Relaxed structures: Ti6CuAl

One point defect at a time was put into Ti6CuAl: Ti vacancy (site 2 of 2); Ti interstitial. The perfect cell has 24 atoms. Its lattice was held, and the atoms relaxed.

Ti6CuAl (P-6m2), relaxed in r2SCAN+D3(BJ)-ATM:
{"group": "P-6m2", "cell": {"a": 5.631, "c": 4.613}, "sites": [["Al", "1d", "1/3", "2/3", 0.5], ["Cu", "1a", 0, 0, 0], ["Ti", "3j", 0.0111, 0.5055, 0], ["Ti", "3k", 0.3236, 0.1618, 0.5]]}

A neutral Ti vacancy (site 2 of 2) in Ti6CuAl (P-6m2), 24-atom cell, relaxed in r2SCAN:
23
Lattice="2.8301 4.9019 -4.6334 2.8301 -4.9019 -4.6334 -5.6602 0 -4.6334" pbc="T T T"
Ti 0.054 -1.576 -11.531
Ti 2.951 -0.085 -9.376
Cu 0.015 -0.008 -9.267
Ti 1.356 2.427 -9.293
Ti -1.399 2.523 -9.288
Ti -1.424 -2.388 -9.241
Cu -2.756 4.874 -9.217
Al -2.92 -1.582 -6.95
Ti -0.065 -1.614 -6.953
Al 2.886 -1.562 -6.956
Ti 1.391 0.741 -7.003
Ti 4.241 0.873 -6.983
Ti -1.465 -4.039 -6.947
Ti -1.465 0.793 -6.917
Al -0.034 3.184 -6.944
Ti 1.519 -2.519 -4.743
Cu 0.061 -0.05 -4.683
Ti 2.776 -0.05 -4.612
Ti 1.424 2.446 -4.633
Ti -2.719 -0.056 -4.523
Ti -1.281 2.389 -4.524
Ti -0.143 -1.475 -2.406
Ti 1.206 0.862 -2.228

A neutral Ti vacancy (site 2 of 2) in Ti6CuAl (P-6m2), 24-atom cell, relaxed in PBEsol:
23
Lattice="2.8034 4.8557 -4.5954 2.8034 -4.8557 -4.5954 -5.6068 0 -4.5954" pbc="T T T"
Ti 0.045 -1.562 -11.437
Ti 2.92 -0.082 -9.297
Ti -1.405 -2.383 -9.167
Cu 0.016 -0.009 -9.191
Ti 1.361 2.409 -9.215
Ti -1.379 2.483 -9.207
Cu -2.729 4.829 -9.14
Ti -1.448 -4.004 -6.881
Al -2.894 -1.566 -6.893
Ti -0.06 -1.6 -6.905
Al 2.855 -1.55 -6.902
Ti 1.375 0.742 -6.945
Ti -1.465 0.789 -6.856
Ti 4.191 0.874 -6.93
Al -0.034 3.158 -6.884
Ti 1.492 -2.492 -4.705
Cu 0.06 -0.051 -4.646
Ti 2.767 -0.048 -4.579
Ti 1.421 2.417 -4.595
Ti -2.702 -0.046 -4.485
Ti -1.273 2.367 -4.489
Ti -0.14 -1.457 -2.365
Ti 1.192 0.85 -2.23

A neutral Ti vacancy (site 2 of 2) in Ti6CuAl (P-6m2), 24-atom cell, relaxed in r2SCAN+D3(BJ)-ATM:
23
Lattice="2.8156 4.8768 -4.6132 2.8156 -4.8768 -4.6132 -5.6313 0 -4.6132" pbc="T T T"
Ti 0.051 -1.571 -11.472
Ti 2.945 -0.087 -9.347
Ti 1.35 2.418 -9.256
Ti -1.394 2.511 -9.25
Ti -1.419 -2.378 -9.197
Cu 0.012 -0.007 -9.226
Cu -2.741 4.844 -9.176
Ti 1.386 0.741 -6.98
Ti -1.459 -4.023 -6.914
Al -2.91 -1.571 -6.92
Ti -0.061 -1.602 -6.925
Al 2.873 -1.549 -6.927
Ti -1.46 0.785 -6.89
Ti 4.222 0.872 -6.95
Al -0.038 3.163 -6.913
Ti 1.515 -2.516 -4.738
Cu 0.066 -0.049 -4.663
Ti 2.76 -0.048 -4.589
Ti 1.419 2.432 -4.613
Ti -2.694 -0.054 -4.489
Ti -1.268 2.37 -4.493
Ti -0.154 -1.458 -2.407
Ti 1.186 0.862 -2.206

A neutral Ti interstitial in Ti6CuAl (P-6m2), 24-atom cell, relaxed in r2SCAN:
25
Lattice="2.8301 4.9019 -4.6334 2.8301 -4.9019 -4.6334 -5.6602 0 -4.6334" pbc="T T T"
Ti 1.263 0.855 -11.556
Ti -1.454 0.57 -11.46
Ti -1.662 -2.353 -9.363
Ti 1.23 -2.288 -9.304
Ti 2.893 -0.184 -9.287
Cu 0.112 0.028 -9.319
Ti -1.155 2.46 -9.293
Ti -2.406 0.451 -8.94
Ti 1.508 0.928 -7.197
Ti -2.855 3.18 -7.186
Ti -0.118 -1.54 -7.103
Al 2.751 -1.683 -7.049
Al -2.9 -1.565 -7.034
Al -0.011 3.343 -6.996
Ti 1.28 -3.951 -6.829
Ti 2.76 3.382 -6.775
Ti -1.173 0.864 -6.716
Ti 1.366 -0.708 -4.938
Ti 1.214 2.273 -4.753
Ti -1.358 -2.192 -4.741
Ti -3.11 0.026 -4.669
Cu 2.806 4.846 -4.625
Ti 1.203 -2.945 -4.303
Cu -0.655 0.293 -4.269
Ti 1.302 0.811 -2.366

A neutral Ti interstitial in Ti6CuAl (P-6m2), 24-atom cell, relaxed in PBEsol:
25
Lattice="2.8034 4.8557 -4.5954 2.8034 -4.8557 -4.5954 -5.6068 0 -4.5954" pbc="T T T"
Ti 1.255 0.843 -11.485
Ti -1.444 0.585 -11.354
Ti -1.637 -2.34 -9.294
Cu 0.124 0.031 -9.258
Ti 1.214 -2.283 -9.227
Ti 2.854 -0.185 -9.207
Ti -1.145 2.446 -9.207
Ti -2.374 0.447 -8.863
Ti -0.12 -1.517 -7.061
Ti 1.491 0.933 -7.143
Ti -2.83 3.142 -7.114
Al 2.734 -1.669 -6.993
Al -2.874 -1.554 -6.98
Al -0.01 3.316 -6.942
Ti 1.24 -3.896 -6.741
Ti -1.152 0.844 -6.65
Ti 2.74 3.352 -6.725
Ti 1.357 -0.693 -4.922
Ti -1.337 -2.177 -4.719
Ti 1.213 2.244 -4.722
Ti -3.088 0.034 -4.633
Cu 2.769 4.787 -4.581
Ti 1.191 -2.913 -4.261
Cu -0.652 0.279 -4.193
Ti 1.286 0.8 -2.35

A neutral Ti interstitial in Ti6CuAl (P-6m2), 24-atom cell, relaxed in r2SCAN+D3(BJ)-ATM:
25
Lattice="2.8156 4.8768 -4.6132 2.8156 -4.8768 -4.6132 -5.6313 0 -4.6132" pbc="T T T"
Ti 1.257 0.854 -11.509
Ti -1.441 0.561 -11.408
Ti -1.652 -2.337 -9.326
Ti 1.221 -2.277 -9.265
Cu 0.115 0.028 -9.279
Ti -1.148 2.448 -9.258
Ti 2.876 -0.185 -9.248
Ti -2.395 0.453 -8.903
Ti 1.503 0.927 -7.165
Ti -2.837 3.165 -7.159
Ti -0.118 -1.531 -7.072
Al 2.738 -1.675 -7.019
Al -2.883 -1.557 -7.005
Al -0.013 3.327 -6.969
Ti 1.273 -3.927 -6.788
Ti -1.168 0.856 -6.688
Ti 2.742 3.366 -6.741
Ti 1.36 -0.707 -4.921
Ti -1.351 -2.183 -4.723
Ti -3.095 0.026 -4.652
Ti 1.203 2.263 -4.732
Cu 2.792 4.824 -4.602
Ti 1.192 -2.931 -4.275
Cu -0.652 0.288 -4.241
Ti 1.296 0.803 -2.352
